Relaxed structures: Sr2Rh3PdGe4

One point defect at a time was put into Sr2Rh3PdGe4: Ge vacancy (site 2 of 3); Ge interstitial; H interstitial. The perfect cell has 30 atoms. Its lattice was held, and the atoms relaxed.

A neutral Ge vacancy (site 2 of 3) in Sr2Rh3PdGe4 (P-4m2), 30-atom cell, relaxed in r2SCAN:
{"group": "C222", "cell": {"a": 6.123, "b": 18.368, "c": 10.134}, "sites": [["Ge", "2c", 0, 0.5, 0.5], ["Ge", "4h", 0, 0.1624, 0.5], ["Ge", "4h", 0, 0.334, 0.5], ["Ge", "4k", 0.25, 0.25, 0.8714], ["Ge", "8l", 0.2498, 0.4168, 0.1291], ["Pd", "2b", 0, 0.5, 0], ["Pd", "4g", 0, 0.1667, 0], ["Rh", "2a", 0, 0, 0], ["Rh", "4g", 0, 0.3341, 0], ["Rh", "4k", 0.25, 0.25, 0.6208], ["Rh", "8l", 0.2456, 0.4166, 0.3771], ["Sr", "4k", 0.25, 0.25, 0.2539], ["Sr", "8l", 0.2477, 0.0823, 0.7442]]}

A neutral Ge vacancy (site 2 of 3) in Sr2Rh3PdGe4 (P-4m2), 30-atom cell, relaxed in PBEsol:
{"group": "C222", "cell": {"a": 6.063, "b": 18.188, "c": 10.112}, "sites": [["Ge", "2c", 0, 0.5, 0.5], ["Ge", "4h", 0, 0.1628, 0.5], ["Ge", "4h", 0, 0.3357, 0.5], ["Ge", "4k", 0.25, 0.25, 0.8691], ["Ge", "8l", 0.2499, 0.4165, 0.1309], ["Pd", "2b", 0, 0.5, 0], ["Pd", "4g", 0, 0.1668, 0], ["Rh", "2a", 0, 0, 0], ["Rh", "4g", 0, 0.3337, 0], ["Rh", "4k", 0.25, 0.25, 0.6202], ["Rh", "8l", 0.2479, 0.0812, 0.3776], ["Sr", "4k", 0.25, 0.25, 0.2552], ["Sr", "8l", 0.2493, 0.0826, 0.7449]]}

A neutral Ge interstitial in Sr2Rh3PdGe4 (P-4m2), 30-atom cell, relaxed in r2SCAN:
31
Lattice="4.3293 -4.3293 0 8.6587 4.3293 0 0 0 10.1336" pbc="T T T"
Rh 8.684 0.054 0.047
Rh 4.203 -0.042 0.083
Pd 6.331 2.083 0.061
Pd 10.806 2.18 0.11
Ge 1.635 0.313 0.251
Ge 6.399 0.043 1.406
Ge 10.702 0.005 1.421
Ge 2.717 -0.443 2.144
Sr 4.606 -2.53 2.635
Sr 8.603 -2.158 2.639
Sr 8.655 2.227 2.571
Rh 10.712 -0.102 3.833
Rh 6.564 0.038 3.82
Rh 2.196 -0.073 4.38
Ge 12.81 -0.061 5.148
Ge 6.518 2.12 5.149
Ge 6.493 -2.043 5.169
Ge 4.528 -0.083 5.161
Ge 8.629 0.009 5.17
Ge 10.818 1.937 5.167
Rh 4.329 2.121 6.321
Rh 4.309 -2.225 6.367
Rh 8.661 2.16 6.405
Sr 2.181 -0.039 7.475
Sr 10.689 -0.069 7.598
Sr 6.497 0.023 7.64
Ge 4.318 2.092 8.796
Ge 4.306 -2.177 8.865
Ge 8.619 2.082 8.856
Rh 12.416 -0.141 9.891
Pd 6.615 -1.786 10.011

A neutral Ge interstitial in Sr2Rh3PdGe4 (P-4m2), 30-atom cell, relaxed in PBEsol:
31
Lattice="4.2869 -4.2869 0 8.5738 4.2869 0 0 0 10.1122" pbc="T T T"
Rh 8.608 0.049 0.044
Rh 4.167 -0.031 0.077
Pd 6.274 2.057 0.06
Pd 10.689 2.154 0.112
Ge 1.622 0.313 0.239
Ge 6.332 0.048 1.422
Ge 10.597 0.002 1.438
Ge 2.716 -0.461 2.132
Sr 4.578 -2.522 2.628
Sr 8.514 -2.134 2.636
Sr 8.569 2.202 2.572
Rh 10.612 -0.103 3.827
Rh 6.499 0.034 3.813
Rh 2.169 -0.07 4.354
Ge 4.471 -0.076 5.145
Ge 12.694 -0.055 5.142
Ge 6.447 2.099 5.14
Ge 6.426 -2.031 5.161
Ge 8.545 0.002 5.161
Ge 10.711 1.926 5.153
Rh 4.282 2.097 6.321
Rh 4.263 -2.196 6.369
Rh 8.575 2.138 6.396
Sr 2.151 -0.036 7.459
Sr 10.587 -0.066 7.572
Sr 6.431 0.025 7.614
Ge 4.262 -2.153 8.845
Ge 4.278 2.08 8.769
Ge 8.534 2.06 8.825
Rh 12.28 -0.138 9.868
Pd 6.549 -1.753 9.99

A neutral H interstitial in Sr2Rh3PdGe4 (P-4m2), 30-atom cell, relaxed in r2SCAN:
31
Lattice="4.3293 -4.3293 0 8.6587 4.3293 0 0 0 10.1336" pbc="T T T"
Ge 2.141 0.033 1.216
Ge 6.465 0.02 1.271
Ge 10.798 0.03 1.274
Sr 4.362 -2.158 2.54
Sr 8.611 -2.146 2.534
Sr 8.598 2.177 2.543
H 2.153 -1.651 3.368
Rh 2.153 -0.041 3.765
Rh 6.463 0.046 3.783
Rh 10.79 -0.002 3.801
Ge 4.302 -4.296 5.044
Ge 6.49 -2.164 5.008
Ge 4.315 0.029 5.048
Ge 8.622 0.007 5.046
Ge 6.435 2.189 5.066
Ge 10.807 2.116 5.183
Rh 4.341 -2.13 6.304
Rh 8.625 -2.144 6.33
Rh 8.602 2.191 6.294
Sr 2.135 0.019 7.54
Sr 6.475 0.016 7.542
Sr 10.795 0.009 7.571
Ge 4.298 -2.143 8.82
Ge 8.642 -2.142 8.836
Ge 8.63 2.184 8.82
Pd 6.468 -2.126 10.088
Rh 4.307 0.021 10.11
Rh 8.633 0.025 10.114
Rh 12.958 0.018 10.104
Pd 6.471 2.186 10.122
Pd 10.797 2.185 10.104

A neutral H interstitial in Sr2Rh3PdGe4 (P-4m2), 30-atom cell, relaxed in PBEsol:
31
Lattice="4.2869 -4.2869 0 8.5738 4.2869 0 0 0 10.1122" pbc="T T T"
Ge 2.122 0.028 1.234
Ge 6.402 0.019 1.288
Ge 10.69 0.033 1.29
Sr 4.332 -2.142 2.536
Sr 8.53 -2.123 2.535
Sr 8.497 2.157 2.537
H 2.13 -1.663 3.295
Rh 2.135 -0.064 3.747
Rh 6.397 0.042 3.774
Rh 10.682 0.026 3.788
Ge 4.264 -4.258 5.031
Ge 6.428 -2.154 4.994
Ge 4.27 0.026 5.042
Ge 8.536 0.016 5.039
Ge 6.373 2.178 5.048
Ge 10.7 2.113 5.185
Rh 4.307 -2.115 6.303
Rh 8.539 -2.119 6.32
Rh 8.513 2.174 6.298
Sr 2.116 0.02 7.531
Sr 6.408 0.017 7.524
Sr 10.69 0.014 7.553
Ge 4.256 -2.121 8.789
Ge 8.557 -2.12 8.8
Ge 8.545 2.162 8.79
Pd 6.406 -2.107 10.07
Rh 4.268 0.023 10.091
Rh 8.548 0.024 10.096
Rh 12.829 0.019 10.086
Pd 6.406 2.165 10.101
Pd 10.691 2.162 10.084
